Relaxed structures from a DFT study of interstitial F in TiO2 (I41/amd)

They can include metastable forms and reference structures, such as a clean host or a free molecule. Learned potentials proposed many of the starting structures, and made any amorphous part.

A periodic cell (FO96Ti48, charge +3), relaxed in r2SCAN:
145
Lattice="0 -7.5551 9.58 0 7.5551 9.58 -11.3326 -7.5551 0" pbc="T T T"
O -3.799 -2.824 0.744
Ti -7.569 -4.72 1.183
O -5.674 -4.708 1.601
O -1.881 -0.902 1.604
O -11.323 -8.504 3.183
O -7.566 -4.725 3.179
O -3.792 -4.728 3.175
O -3.772 -1.011 3.192
Ti -9.425 -8.514 3.592
Ti -9.451 -4.715 3.583
Ti -5.692 -4.662 3.57
Ti -1.833 -0.958 3.61
O -9.461 -6.614 4.002
O -5.697 -6.604 3.984
O -5.689 -2.828 3.994
O -1.875 -2.846 3.994
O -1.927 0.929 3.978
O -1.886 2.82 5.548
O -9.391 -8.497 5.586
O -9.404 -4.733 5.581
O -5.643 -4.712 5.574
O -1.927 -4.737 5.583
O -1.88 -0.958 5.572
O -5.671 -0.947 5.575
Ti -5.693 -6.597 5.834
Ti -9.502 -6.615 5.949
Ti -1.908 0.935 5.945
Ti -9.429 -10.392 5.995
Ti -1.871 -2.851 5.991
Ti -9.434 -2.836 5.981
Ti -5.67 -2.824 6
O -11.321 -10.396 6.39
O -11.32 -2.83 6.372
O -7.545 -2.832 6.4
O -3.773 -2.808 6.4
O -3.784 0.927 6.382
O -0.023 0.928 6.357
O -7.487 -6.616 6.522
O -3.843 -6.646 6.504
O -1.864 4.621 7.942
O -9.428 -10.373 7.976
O -9.573 -6.607 7.955
O -1.749 -6.565 7.952
O -5.662 -2.875 7.986
O -1.881 -2.863 7.971
O -9.445 -2.825 7.967
O -5.661 0.922 7.962
O -1.924 0.952 7.955
O -5.848 -6.314 8.184
Ti -3.477 -6.483 8.33
Ti -11.319 -10.404 8.38
Ti -7.538 -10.375 8.379
Ti -11.32 -2.851 8.374
Ti -7.56 -2.823 8.382
Ti -3.769 -2.802 8.351
Ti -3.807 0.899 8.362
Ti -0.12 0.932 8.414
Ti -7.52 0.953 8.382
Ti -7.87 -6.593 8.493
F -3.345 -8.561 8.741
O -11.275 -12.285 8.782
O -7.604 -8.474 8.795
O -11.329 -4.735 8.802
O -7.67 -4.705 8.814
O -3.736 -4.72 8.778
O -11.322 -0.956 8.773
O -3.768 -0.956 8.791
O -0.023 -0.956 8.792
O -7.55 -0.942 8.784
O -3.808 2.807 8.765
O -5.283 -7.26 8.884
O -11.28 -14.181 10.349
O -3.793 -6.682 10.316
O -7.548 -10.384 10.365
O -7.65 -6.606 10.414
O -0.048 -2.853 10.373
O -7.528 -2.825 10.381
O -3.793 -2.845 10.38
O -3.788 0.944 10.36
O -0.037 0.934 10.374
O -7.559 0.952 10.356
O -0.028 4.72 10.366
Ti -7.572 -8.52 10.792
Ti -7.585 -4.688 10.804
Ti -3.806 -4.665 10.813
Ti -0.001 -4.735 10.763
Ti -11.31 -0.962 10.76
Ti -0.007 -0.968 10.774
Ti -7.556 -0.939 10.764
Ti -3.778 -0.934 10.797
Ti -3.788 2.809 10.804
Ti -0.014 2.832 10.775
Ti -3.761 -8.593 10.916
O -1.91 -4.824 11.149
O -9.448 -12.267 11.176
O -9.464 -8.541 11.184
O -5.673 -8.512 11.202
O -5.68 -4.787 11.16
O -9.468 -4.691 11.191
O -9.438 -0.963 11.18
O -1.903 -0.96 11.186
O -5.668 -0.943 11.18
O -1.907 2.846 11.181
O -3.789 -4.696 12.745
O -7.574 -8.504 12.773
O -7.562 -4.699 12.771
O -0.013 -4.734 12.751
O -7.555 -0.938 12.762
O -3.789 -0.93 12.764
O -0.016 -0.94 12.769
O -0.017 2.817 12.774
Ti -9.479 -8.512 13.174
Ti -5.721 -8.494 13.177
Ti -9.471 -4.709 13.175
Ti -5.689 -4.732 13.171
Ti -1.883 -4.736 13.156
Ti -5.678 -0.995 13.151
Ti -1.9 -0.974 13.162
Ti -1.894 2.842 13.169
O -9.467 -10.399 13.573
O -9.436 -6.61 13.554
O -5.656 -6.614 13.559
O -9.458 -2.828 13.581
O -5.668 -2.836 13.566
O -1.891 -2.846 13.552
O -1.886 0.935 13.574
O -9.416 -8.506 15.146
O -5.653 -4.719 15.146
O -9.431 -4.718 15.152
O -1.915 -0.957 15.161
O -5.655 -0.946 15.151
Ti -9.394 -6.613 15.505
Ti -5.663 -6.607 15.539
Ti -1.86 -2.854 15.548
Ti -1.794 0.922 15.492
Ti -5.657 -2.824 15.569
O -11.298 -6.631 15.923
O -7.533 -6.602 15.953
O -7.53 -2.861 15.985
O -3.765 -2.873 15.963
O -9.395 -6.609 17.524
O -5.622 -2.699 17.569
Ti -3.743 -2.973 17.913
Ti -11.193 -6.625 17.974
O -7.508 -4.708 18.353

A periodic cell (FO96Ti48, atomic moments summing to 0.9 μB), relaxed in r2SCAN:
145
Lattice="0 -7.5551 9.58 0 7.5551 9.58 -11.3326 -7.5551 0" pbc="T T T"
O -3.989 -2.842 0.75
Ti -7.551 -4.723 1.207
Ti 0.001 -0.932 1.201
O -5.676 -4.779 1.625
O -1.882 -0.121 1.611
F -1.923 -2.065 1.746
O -7.556 -4.726 3.203
O -3.774 -4.703 3.185
O -3.755 -0.974 3.182
O -0.025 -0.987 3.173
Ti -9.457 -8.498 3.598
Ti -9.443 -4.714 3.598
Ti -5.666 -4.724 3.6
Ti -1.89 -0.955 3.623
Ti -5.654 -0.946 3.599
O -9.466 -6.61 3.999
O -5.663 -6.612 4.002
O -5.666 -2.833 4.005
O -1.884 0.952 4.044
O -1.883 -2.856 4.085
O -9.455 -8.497 5.58
O -9.449 -4.717 5.586
O -5.661 -4.725 5.591
O -1.895 -4.738 5.605
O -5.66 -0.944 5.583
O -1.893 -0.943 5.57
O -1.893 2.839 5.589
Ti -9.447 -10.388 5.994
Ti -9.448 -6.605 5.991
Ti -5.668 -6.615 5.99
Ti -1.891 -2.851 6.019
Ti -9.444 -2.825 5.986
Ti -5.667 -2.835 5.996
Ti -5.664 0.947 5.992
Ti -1.89 0.956 6.003
O -7.56 -6.606 6.396
O -3.783 -6.63 6.399
O -11.331 -2.819 6.39
O -7.553 -2.836 6.398
O -3.781 -2.83 6.413
O 0 -2.829 6.412
O -3.779 0.946 6.404
O -0.001 0.946 6.405
O -9.441 -10.385 7.986
O -9.444 -6.611 7.979
O -5.669 -6.635 7.973
O -1.89 -6.566 7.984
O -9.445 -2.807 7.968
O -5.672 -2.831 7.987
O -1.891 -2.82 8.006
O -5.668 0.944 7.981
O -1.889 0.929 7.99
O -1.89 4.687 7.98
Ti -11.329 -14.153 8.382
Ti -7.553 -10.389 8.389
Ti -7.555 -6.612 8.387
Ti -3.783 -6.604 8.387
Ti -11.331 -2.833 8.383
Ti -7.56 -2.834 8.388
Ti -3.781 -2.828 8.397
Ti 0 -2.826 8.396
Ti -7.556 0.943 8.387
Ti -3.778 0.944 8.392
Ti -0.001 0.945 8.392
O -11.326 -8.496 8.804
O -7.557 -8.5 8.797
O -3.66 -8.495 8.819
O -7.556 -4.722 8.794
O -3.766 -4.713 8.791
O -0.015 -4.712 8.788
O -7.551 -0.945 8.795
O -3.784 -0.941 8.802
O -3.752 2.83 8.783
O -0.02 2.83 8.787
O -0.109 6.617 8.813
O -11.149 -14.146 10.346
O -3.962 -6.595 10.349
O -11.15 -2.836 10.337
O -7.521 -10.387 10.378
O -11.324 -6.606 10.381
O -7.54 -6.612 10.375
O -7.587 -2.831 10.377
O -3.773 -2.832 10.387
O -0.007 -2.832 10.386
O -7.576 0.943 10.374
O -3.787 0.95 10.379
Ti -11.32 -12.277 10.781
Ti -11.33 -8.494 10.789
Ti -7.543 -8.499 10.78
Ti -3.768 -8.492 10.784
Ti -11.327 -4.711 10.776
Ti -7.559 -4.722 10.787
Ti -3.79 -4.722 10.778
Ti -7.561 -0.943 10.779
Ti -3.777 -0.936 10.786
Ti -3.788 2.847 10.777
O -9.432 -12.225 11.2
O -9.432 -8.5 11.187
O -5.639 -8.474 11.19
O -9.438 -4.765 11.202
O -1.89 -4.805 11.172
O -5.679 -4.676 11.199
O -9.468 -0.917 11.185
O -5.676 -0.943 11.186
O -1.887 -0.935 11.192
O -1.889 2.858 11.173
O -11.326 -8.496 12.772
O -7.538 -8.502 12.763
O -7.556 -4.725 12.78
O -3.776 -4.719 12.765
O -0.003 -4.715 12.765
O -7.571 -0.945 12.762
O -3.782 -0.945 12.77
O -0.004 2.846 12.766
Ti -9.435 -8.496 13.172
Ti -9.446 -4.721 13.178
Ti -5.668 -4.718 13.177
Ti -1.891 -4.731 13.176
Ti -5.673 -0.943 13.171
Ti -1.888 -0.946 13.179
Ti -1.888 2.836 13.183
O -9.438 -10.383 13.58
O -9.44 -6.61 13.582
O -5.647 -6.612 13.581
O -9.444 -2.83 13.584
O -5.672 -2.829 13.579
O -1.886 -2.836 13.578
O -1.89 0.945 13.585
O -9.433 -8.496 15.158
O -9.453 -4.721 15.168
O -5.666 -4.719 15.165
O -5.682 -0.944 15.157
O -1.891 -0.948 15.163
Ti -9.443 -6.612 15.569
Ti -5.671 -2.828 15.566
Ti -1.891 -2.833 15.572
Ti -1.891 0.939 15.577
O -11.331 -6.625 15.975
O -7.552 -6.606 15.976
O -7.561 -2.834 15.977
O -3.782 -2.819 15.97
O -5.669 -2.807 17.546
O -9.443 -6.632 17.551
Ti -3.785 -2.839 17.964
O -7.552 -4.722 18.375

A periodic cell (FO96Ti48, charge +2, atomic moments summing to 0.9 μB), relaxed in r2SCAN:
145
Lattice="0 -7.5551 9.58 0 7.5551 9.58 -11.3326 -7.5551 0" pbc="T T T"
O -3.804 -2.794 0.739
Ti -7.563 -4.719 1.183
O -5.668 -4.698 1.585
O -1.878 -0.931 1.606
O -11.322 -8.485 3.192
O -7.555 -4.716 3.177
O -3.786 -4.72 3.169
O -3.779 -0.942 3.182
Ti -9.426 -8.511 3.589
Ti -9.442 -4.699 3.591
Ti -5.685 -4.646 3.56
Ti -1.837 -0.944 3.598
O -9.437 -6.606 4.005
O -5.679 -6.603 3.959
O -5.661 -2.811 3.981
O -1.893 -2.828 3.992
O -1.903 0.946 3.995
O -5.671 -4.701 5.545
O -9.415 -8.496 5.586
O -9.41 -4.718 5.586
O -1.924 -4.718 5.584
O -5.677 -0.942 5.577
O -1.877 -0.94 5.572
O -1.885 2.833 5.579
Ti -5.675 -6.606 5.805
Ti -9.469 -6.606 5.944
Ti -9.441 -10.389 5.991
Ti -9.439 -2.821 5.991
Ti -5.664 -2.822 6.004
Ti -1.879 -2.824 5.987
Ti -1.898 0.949 5.963
O -11.329 -10.397 6.38
O -11.331 -2.826 6.38
O -7.546 -2.823 6.403
O -3.778 -2.817 6.407
O -3.782 0.933 6.391
O 0.001 0.946 6.383
O -7.495 -6.628 6.462
O -3.844 -6.593 6.452
O -9.45 -10.421 7.964
O -9.489 -6.593 7.975
O -1.853 -6.6 7.959
O -5.658 -2.926 7.991
O -9.452 -2.784 7.963
O -1.874 -2.743 7.96
O -5.668 0.946 7.972
O -1.907 0.943 7.97
O -1.883 4.675 7.963
O -5.657 -5.932 8.137
O -5.569 -7.288 8.207
Ti -11.327 -10.38 8.379
Ti -7.562 -10.381 8.384
Ti -7.74 -6.608 8.392
Ti -3.62 -6.475 8.398
Ti -11.331 -2.83 8.374
Ti -7.564 -2.836 8.384
Ti -3.755 -2.808 8.378
Ti -7.544 0.947 8.385
Ti -3.802 0.904 8.37
Ti -0.075 0.952 8.396
F -3.478 -8.523 8.737
O -11.302 -8.486 8.793
O -7.737 -8.51 8.813
O -11.319 -4.716 8.787
O -7.738 -4.698 8.813
O -3.534 -4.665 8.824
O -0.027 -4.712 8.786
O -7.546 -0.942 8.785
O -3.797 -0.943 8.795
O -3.798 2.82 8.762
O -0.022 6.62 8.783
O -3.806 -6.646 10.312
O -11.3 -14.158 10.36
O -7.54 -10.384 10.373
O -7.529 -6.606 10.355
O -11.327 -2.824 10.364
O -7.519 -2.828 10.378
O -3.813 -2.826 10.39
O -0.01 -2.826 10.367
O -7.559 0.952 10.361
O -3.775 0.962 10.362
O -0.05 0.955 10.368
Ti -11.33 -12.265 10.77
Ti -7.583 -8.501 10.774
Ti -7.571 -4.715 10.783
Ti -3.766 -4.691 10.816
Ti -11.329 -0.938 10.761
Ti -7.562 -0.944 10.762
Ti -3.78 -0.931 10.795
Ti -0.007 -0.937 10.77
Ti -3.78 2.836 10.801
Ti -0.004 2.849 10.772
Ti -3.78 -8.504 10.895
O -9.445 -12.257 11.182
O -9.461 -8.479 11.195
O -5.678 -8.49 11.174
O -9.455 -4.727 11.19
O -5.664 -4.745 11.168
O -1.881 -4.747 11.195
O -9.441 -0.952 11.183
O -1.896 -0.951 11.185
O -5.67 -0.927 11.175
O -1.897 2.877 11.179
O -11.326 -12.277 12.772
O -7.569 -8.492 12.772
O -7.558 -4.717 12.765
O -3.775 -4.713 12.762
O -7.555 -0.941 12.763
O -3.784 -0.931 12.762
O -0.014 -0.936 12.774
O -0.011 2.833 12.768
Ti -5.675 -1.002 13.138
Ti -9.476 -8.495 13.178
Ti -5.723 -8.48 13.176
Ti -9.454 -4.715 13.172
Ti -5.677 -4.73 13.156
Ti -1.867 -4.72 13.176
Ti -1.895 -0.953 13.171
Ti -1.885 2.849 13.168
O -9.449 -10.382 13.574
O -9.451 -6.604 13.576
O -5.662 -6.604 13.575
O -9.451 -2.829 13.573
O -5.669 -2.842 13.56
O -1.889 -2.83 13.573
O -1.899 0.95 13.58
O -5.655 -0.95 15.129
O -9.441 -8.494 15.158
O -9.433 -4.716 15.156
O -5.667 -4.715 15.158
O -1.928 -0.94 15.167
Ti -9.436 -6.601 15.545
Ti -1.868 0.945 15.532
Ti -5.675 -6.596 15.559
Ti -5.666 -2.829 15.571
Ti -1.881 -2.836 15.563
O -7.553 -6.608 15.971
O -3.78 -2.859 15.971
O -7.543 -2.838 15.983
O -0.004 0.949 15.957
O -9.435 -6.597 17.549
O -5.649 -2.708 17.57
Ti -3.765 -2.957 17.94
Ti -11.275 -6.602 17.967
O -7.534 -4.712 18.359

A periodic cell (FO48Ti24, charge -1), relaxed in r2SCAN:
73
Lattice="0 0 9.58 -7.5551 7.5551 0 -9.4438 -1.8888 4.79" pbc="T T T"
Ti -3.737 2.836 1.18
Ti -7.486 6.623 1.246
O -5.62 2.838 1.622
O -9.373 6.709 1.653
O -7.508 2.854 3.222
O -3.743 2.867 3.193
O -11.264 6.597 3.218
O -7.464 6.561 3.207
Ti -5.595 -0.912 3.576
Ti -9.403 2.837 3.619
Ti -5.623 2.848 3.627
Ti -9.315 6.607 3.629
O -13.171 4.724 3.904
O -9.383 0.956 4.034
O -5.615 0.972 4.017
O -1.839 0.957 4.02
O -9.417 4.725 4.026
O -5.657 4.732 4.066
O -13.181 2.797 5.463
O -9.417 -0.925 5.601
O -5.662 -0.929 5.574
O -9.49 2.848 5.609
O -5.632 2.836 5.612
O -9.323 6.625 5.608
Ti -13.191 4.73 5.836
Ti -9.418 0.957 6.015
Ti -5.638 0.962 6.008
Ti -1.847 0.963 6.012
Ti -9.459 4.736 6.04
Ti -5.698 4.757 6.054
O -3.742 0.912 6.401
O -11.309 0.953 6.416
O -7.53 0.974 6.413
O -15.059 4.843 6.405
O -11.328 4.888 6.414
O -7.58 4.639 6.455
O -13.194 4.106 7.608
O -5.643 0.914 7.989
O -1.851 0.93 7.991
O -9.423 0.953 7.999
O -9.482 4.7 8.014
O -5.666 4.714 8.001
Ti -11.312 0.949 8.417
Ti -7.529 0.915 8.41
Ti -3.739 0.89 8.393
Ti -14.882 4.676 8.404
Ti -11.517 4.687 8.409
Ti -7.636 4.715 8.421
O -3.761 2.795 8.749
O -7.543 -0.959 8.789
O -11.268 2.848 8.842
O -7.531 2.83 8.829
O -11.299 6.589 8.807
O -7.529 6.611 8.813
F -13.207 5.094 9.505
O -7.505 0.934 10.377
O -3.706 0.944 10.365
O -11.343 0.952 10.391
O -7.546 4.727 10.416
O -15.337 4.718 10.465
O -11.069 4.723 10.472
Ti -7.528 -0.97 10.802
Ti -7.506 2.821 10.798
Ti -11.27 2.867 10.824
Ti -11.248 6.595 10.822
O -9.407 -0.823 11.22
O -9.381 2.748 11.226
O -13.202 2.874 11.157
O -5.612 -0.79 11.254
O -7.524 -0.976 12.784
O -11.295 2.812 12.774
Ti -13.226 2.777 13.119
Ti -9.397 -0.944 13.203

A periodic cell (FO48Ti24, charge +2, atomic moments summing to 0.8 μB), relaxed in r2SCAN:
73
Lattice="0 0 9.58 -7.5551 7.5551 0 -9.4438 -1.8888 4.79" pbc="T T T"
Ti -3.767 2.848 1.152
Ti -7.531 6.321 1.272
O -5.645 2.802 1.565
O -9.415 6.615 1.571
O -7.549 2.837 3.132
O -3.776 2.799 3.15
O -11.327 6.667 3.14
O -7.539 6.449 3.201
Ti -9.457 2.981 3.43
Ti -5.656 -0.944 3.544
Ti -9.458 6.669 3.538
Ti -5.669 2.819 3.559
O -1.809 0.977 3.936
O -9.475 4.762 3.919
O -5.684 0.941 3.971
O -13.189 4.738 3.953
O -5.599 4.701 3.957
O -9.304 -0.42 5.242
O -9.415 2.885 5.442
O -5.707 -0.941 5.536
O -13.212 2.836 5.543
O -5.686 2.827 5.55
O -9.502 6.628 5.522
Ti -5.668 0.939 5.943
Ti -1.934 0.984 5.906
Ti -13.2 4.731 5.937
Ti -5.645 4.696 5.938
Ti -9.446 4.806 5.946
Ti -9.445 1.275 6.236
O -3.782 0.96 6.328
O -11.318 4.716 6.349
O -7.547 4.762 6.349
O -9.401 -1.065 6.389
O -11.303 0.987 6.383
O -7.551 1.001 6.414
O -15.102 4.665 6.354
O -1.867 0.972 7.889
O -9.425 4.695 7.92
O -13.205 4.787 7.921
O -5.66 4.784 7.935
O -5.629 0.899 7.955
O -9.437 1.21 8.079
Ti -3.749 0.965 8.339
Ti -15.067 4.691 8.342
Ti -7.528 4.67 8.315
Ti -11.327 4.754 8.343
Ti -7.473 0.925 8.364
Ti -11.391 0.998 8.389
O -7.593 -0.954 8.712
O -7.423 2.831 8.737
O -3.769 2.846 8.744
O -11.267 6.63 8.743
O -11.428 2.872 8.758
O -7.557 6.661 8.881
O -7.571 0.908 10.333
O -11.321 0.961 10.343
O -3.72 0.962 10.315
O -7.557 4.611 10.322
O -15.03 4.701 10.312
O -11.329 4.751 10.333
Ti -7.475 -1.001 10.689
Ti -7.518 2.728 10.748
Ti -11.353 2.883 10.727
Ti -11.3 6.639 10.723
O -9.433 -1.092 11.029
O -5.633 -0.924 11.116
O -9.438 2.897 11.091
O -13.218 2.81 11.151
O -7.545 -0.952 12.668
O -11.332 2.865 12.713
Ti -9.434 -1.099 12.88
F -9.463 0.972 13.08
Ti -13.216 2.845 13.134

A periodic cell (FO48Ti24, charge +3), relaxed in HSE06:
73
Lattice="0 0 9.58 -7.5551 7.5551 0 -9.4438 -1.8888 4.79" pbc="T T T"
Ti -3.803 2.915 1.187
Ti -7.481 6.57 1.21
O -5.666 2.809 1.591
O -9.389 6.641 1.635
O -3.792 2.789 3.143
O -7.536 2.818 3.186
O -11.271 6.519 3.182
O -7.499 6.57 3.193
Ti -5.612 -1.005 3.594
Ti -9.431 2.796 3.599
Ti -5.703 2.889 3.579
Ti -9.331 6.526 3.613
O -9.367 0.914 4.028
O -5.641 0.919 4.016
O -1.862 0.892 4.018
O -13.18 4.696 4.026
O -9.389 4.678 4.018
O -5.603 4.715 3.992
O -9.325 -0.972 5.574
O -5.618 -0.966 5.58
O -13.212 2.813 5.592
O -9.419 2.782 5.587
O -5.641 2.829 5.551
O -9.425 6.573 5.585
Ti -5.668 0.949 5.85
Ti -1.727 0.868 5.938
Ti -9.479 0.909 5.951
Ti -13.171 4.75 6.025
Ti -9.391 4.661 6
Ti -5.643 4.716 5.99
O -11.352 0.792 6.346
O -15.051 4.693 6.429
O -11.29 4.655 6.409
O -7.511 4.724 6.404
O -3.829 0.899 6.548
O -7.446 0.93 6.564
O -9.561 0.951 7.949
O -9.393 4.611 7.946
O -1.705 0.965 7.956
O -5.635 4.65 7.972
O -13.146 4.818 7.993
Ti -3.415 1.065 8.33
O -5.791 1.177 8.312
Ti -11.445 0.842 8.387
Ti -11.264 4.527 8.351
Ti -15.042 4.731 8.391
Ti -7.524 4.698 8.387
Ti -7.861 0.958 8.48
O -7.564 -0.939 8.803
O -11.357 2.772 8.784
O -7.631 2.827 8.837
O -3.685 2.825 8.794
F -10.871 6.514 8.766
O -7.504 6.579 8.81
O -5.204 0.291 8.966
O -3.888 0.837 10.262
O -11.353 0.895 10.349
O -11.302 4.693 10.333
O -7.597 0.925 10.396
O -15.039 4.702 10.351
O -7.53 4.713 10.379
Ti -7.471 -0.975 10.751
Ti -11.31 2.759 10.815
Ti -7.554 2.835 10.787
Ti -11.246 6.46 10.903
O -9.372 -1.01 11.161
O -5.607 -1.007 11.226
O -13.192 2.834 11.213
O -9.44 2.816 11.209
O -7.478 -0.979 12.756
O -11.305 2.789 12.758
Ti -13.21 2.863 13.147
Ti -9.264 -0.999 13.218

A periodic cell (FO48Ti24, charge +2, net moment 1 μB), relaxed in HSE06:
73
Lattice="0 0 9.58 -7.5551 7.5551 0 -9.4438 -1.8888 4.79" pbc="T T T"
Ti -3.725 2.837 1.224
Ti -7.499 6.56 1.216
O -5.624 2.804 1.602
O -9.389 6.583 1.643
O -7.516 2.81 3.189
O -3.742 2.785 3.183
O -11.294 6.543 3.174
O -7.517 6.528 3.202
Ti -5.655 -1.044 3.572
Ti -9.41 2.806 3.61
Ti -5.673 2.896 3.564
Ti -9.346 6.532 3.613
O -9.393 0.913 4.04
O -5.62 0.906 3.974
O -1.862 0.891 4.037
O -13.191 4.676 4.015
O -9.393 4.682 4.032
O -5.599 4.706 4.005
O -5.62 -0.986 5.547
O -5.647 2.814 5.539
O -9.375 -0.976 5.587
O -13.218 2.811 5.612
O -9.376 2.791 5.595
O -9.433 6.577 5.595
Ti -5.619 0.916 5.781
Ti -9.413 0.91 5.962
Ti -1.843 0.895 5.992
Ti -13.18 4.701 6.028
Ti -9.397 4.684 6.016
Ti -5.63 4.695 6.015
O -11.28 0.891 6.427
O -11.297 4.648 6.418
O -15.062 4.713 6.445
O -7.509 4.716 6.429
O -7.435 0.89 6.51
O -3.816 0.92 6.485
O -9.446 0.909 7.997
O -1.816 0.917 7.978
O -5.623 4.589 7.997
O -9.406 4.672 7.965
O -13.161 4.794 7.999
O -5.621 1.555 8.222
O -5.525 0.248 8.331
Ti -11.373 0.846 8.411
Ti -7.717 0.923 8.415
Ti -3.575 1.042 8.42
Ti -11.276 4.532 8.377
Ti -15.064 4.72 8.405
Ti -7.529 4.679 8.405
O -7.702 -1.004 8.848
O -11.307 2.776 8.796
O -7.699 2.826 8.847
F -11.01 6.54 8.769
O -7.515 6.573 8.818
O -3.515 2.849 8.855
O -3.746 0.87 10.321
O -11.31 4.709 10.331
O -11.334 0.908 10.374
O -7.492 0.909 10.367
O -15.04 4.678 10.391
O -7.482 4.698 10.386
Ti -7.544 -0.985 10.773
Ti -11.291 2.801 10.829
Ti -7.528 2.799 10.778
Ti -11.277 6.561 10.899
O -9.42 -0.977 11.213
O -5.631 -0.985 11.194
O -13.184 2.803 11.233
O -9.411 2.795 11.215
O -7.518 -0.992 12.774
O -11.279 2.85 12.759
Ti -9.356 -1.004 13.209
Ti -13.191 2.825 13.184

A periodic cell (FO48Ti24, charge +1), relaxed in HSE06:
73
Lattice="0 0 9.58 -7.5551 7.5551 0 -9.4438 -1.8888 4.79" pbc="T T T"
Ti -3.735 2.827 1.24
Ti -7.508 6.571 1.221
O -5.617 2.804 1.619
O -9.401 6.588 1.644
O -7.51 2.797 3.195
O -3.731 2.767 3.192
O -7.518 6.522 3.2
O -11.296 6.562 3.181
Ti -5.671 -0.974 3.618
Ti -9.395 2.789 3.618
Ti -5.64 2.827 3.608
Ti -9.355 6.538 3.62
O -9.408 0.91 4.037
O -1.83 0.893 4.037
O -13.195 4.68 4.029
O -9.394 4.682 4.036
O -5.591 4.698 4.02
O -5.621 0.906 4.057
O -5.643 2.82 5.545
O -9.399 -0.982 5.592
O -5.618 -0.997 5.553
O -13.21 2.8 5.613
O -9.395 2.793 5.596
O -9.415 6.574 5.594
Ti -9.393 0.912 6
Ti -5.622 0.911 5.988
Ti -1.849 0.903 6.008
Ti -13.187 4.704 6.021
Ti -9.397 4.685 6.017
Ti -5.627 4.676 6.011
O -11.282 0.882 6.441
O -7.504 0.889 6.443
O -3.737 0.933 6.43
O -11.299 4.645 6.421
O -15.065 4.708 6.447
O -7.511 4.7 6.435
O -5.625 1.659 7.948
O -5.588 0.221 8.001
O -9.397 0.908 7.997
O -1.854 0.913 7.996
O -5.623 4.603 8.003
O -9.411 4.682 7.973
O -13.166 4.774 8.007
Ti -11.303 0.841 8.4
Ti -7.571 0.914 8.411
Ti -3.673 1.056 8.398
Ti -11.282 4.532 8.378
Ti -15.064 4.699 8.418
Ti -7.526 4.674 8.413
O -11.303 2.775 8.796
F -11.078 6.549 8.761
O -7.513 6.572 8.822
O -7.687 -1.003 8.856
O -7.686 2.823 8.857
O -3.543 2.841 8.853
O -3.793 0.865 10.308
O -11.303 4.711 10.334
O -11.297 0.916 10.376
O -7.451 0.909 10.361
O -15.053 4.678 10.399
O -7.489 4.696 10.392
Ti -7.54 -0.993 10.785
Ti -11.289 2.795 10.834
Ti -7.518 2.804 10.792
Ti -11.303 6.564 10.906
O -9.414 -0.969 11.234
O -5.636 -0.992 11.212
O -13.179 2.804 11.231
O -9.404 2.79 11.219
O -7.524 -0.976 12.788
O -11.279 2.847 12.763
Ti -9.393 -0.993 13.213
Ti -13.188 2.841 13.196

A periodic cell (FO48Ti24, net moment 1 μB), relaxed in HSE06:
73
Lattice="0 0 9.58 -7.5551 7.5551 0 -9.4438 -1.8888 4.79" pbc="T T T"
Ti -3.788 2.813 1.185
Ti -7.532 6.606 1.186
O -1.881 -0.157 1.605
O -5.67 2.816 1.624
F -9.492 5.482 1.742
O -7.578 6.548 3.144
O -7.563 2.816 3.162
O -3.773 2.814 3.162
O -11.312 6.565 3.154
Ti -5.663 -0.966 3.578
Ti -9.448 2.82 3.581
Ti -5.669 2.811 3.577
Ti -9.446 6.581 3.611
O -9.452 0.935 3.983
O -5.655 0.922 3.994
O -1.88 0.931 4.042
O -13.211 4.704 4
O -5.662 4.702 3.999
O -9.43 4.678 4.084
O -9.269 -0.942 5.521
O -9.452 6.596 5.54
O -5.679 -0.961 5.552
O -13.233 2.814 5.565
O -9.469 2.793 5.577
O -5.678 2.813 5.556
Ti -9.431 0.922 5.977
Ti -5.665 0.928 5.975
Ti -1.89 0.948 5.987
Ti -13.214 4.707 5.969
Ti -9.444 4.683 6
Ti -5.669 4.697 5.978
O -11.336 0.852 6.379
O -3.779 0.93 6.397
O -7.543 0.969 6.403
O -15.132 4.729 6.388
O -11.343 4.719 6.397
O -7.558 4.709 6.4
O -9.444 0.904 7.943
O -13.241 4.709 7.938
O -5.663 0.887 7.952
O -1.882 0.952 7.962
O -9.449 4.667 7.98
O -5.668 4.724 7.953
Ti -11.332 0.909 8.369
Ti -7.553 0.928 8.369
Ti -3.778 0.924 8.375
Ti -15.115 4.695 8.374
Ti -11.344 4.682 8.377
Ti -7.553 4.703 8.381
O -7.574 -0.971 8.787
O -11.308 2.802 8.771
O -7.562 2.804 8.784
O -3.759 2.822 8.785
O -11.232 6.59 8.818
O -7.64 6.596 8.808
O -11.345 0.935 10.349
O -7.544 0.925 10.348
O -3.943 0.942 10.317
O -15.1 4.702 10.346
O -11.546 4.683 10.302
O -7.398 4.696 10.315
Ti -7.558 -0.962 10.756
Ti -11.346 2.825 10.761
Ti -7.552 2.819 10.761
Ti -11.344 6.602 10.769
O -9.436 -0.956 11.18
O -5.645 -0.934 11.181
O -13.236 2.766 11.196
O -9.447 2.824 11.166
O -7.54 -0.99 12.727
O -11.332 2.841 12.73
Ti -9.437 -0.948 13.159
Ti -13.225 2.808 13.158
